Monoclinic Pt4Cu3Al from first principles

The starting structure is a calculated one from the Alexandria database (agm006066546).

Method
The geometry is from r2SCAN (our DFT code, 500 eV cutoff) under symmetry constraints. Single-point runs followed with the hybrid HSE06 (our DFT code). Values from PBEsol (our DFT code) and the machine-learned potential PET-OMat-S follow a separate relaxation.

Computing times, on virtual CPUs of a shared AMD EPYC server
Method | k-points | One run
r2SCAN (our DFT code) | 10×10×5 | 2.3 min on 1 CPU
r2SCAN (GPAW) | 10×10×5 | not given
PBEsol (our DFT code) | 10×10×5 | 83 s on 1 CPU
r2SCAN+SOC (our DFT code) | 10×10×5 | 2.1 min on 4 CPUs
HSE06 (our DFT code) | 10×10×5 | 1.8 min on 8 CPUs
PET-OMat-S | n/a | under 1 s on 1 CPU
One run is the wall time to compute the 8-atom cell from scratch, at fixed geometry with those k-points, plus any analysis of its bands, orbitals and charges, which differs between methods.

To within 0.02 Å, the relaxed crystal has the higher symmetry I4/mmm. In a test of crystals so near a higher symmetry, about one in twenty had stopped over 1 meV per atom short of its minimum. HSE06 tends to make a metal's bands too wide and its moments too large, so a GGA is often nearer to measurement. The density of states is a broadened average over interpolated bands, and can be 20% or more from the value at the Fermi level itself.

Structure
The crystal is monoclinic, C2/m (No. 12), with a = 5.618 Å, b = 5.615 Å, c = 7.441 Å, β = 112.1°. Its sites are Al 2b (0, 1/2, 0); Cu 2a (0, 0, 0), 4i (0.249, 0, 0.498); Pt 8j (0.373, 0.250, 0.247).

Properties
Formation energy (eV/atom): r2SCAN gives −0.481, PBEsol gives −0.439, PET-OMat-S gives −0.443
Volume per atom (Å³): r2SCAN gives 13.59, PBEsol gives 13.41, PET-OMat-S gives 13.92
Bulk modulus (GPa): PBEsol gives 223, PET-OMat-S gives 189
Density of states at E_F (states/eV per atom): r2SCAN gives 0.37, HSE06 gives 0.30, PBEsol gives 0.38
Shear modulus (GPa): PBEsol gives 73, PET-OMat-S gives 62
Debye temperature from elasticity (K): PBEsol gives 306, PET-OMat-S gives 284
Highest phonon at Γ (cm⁻¹): PBEsol gives 314, PET-OMat-S gives 298

It has no band gap in r2SCAN, and the states at the Fermi level are mainly Pt d and Cu d. It has none in HSE06 either.

Stability
At 0 K, PBEsol finds no imaginary vibration at the zone centre.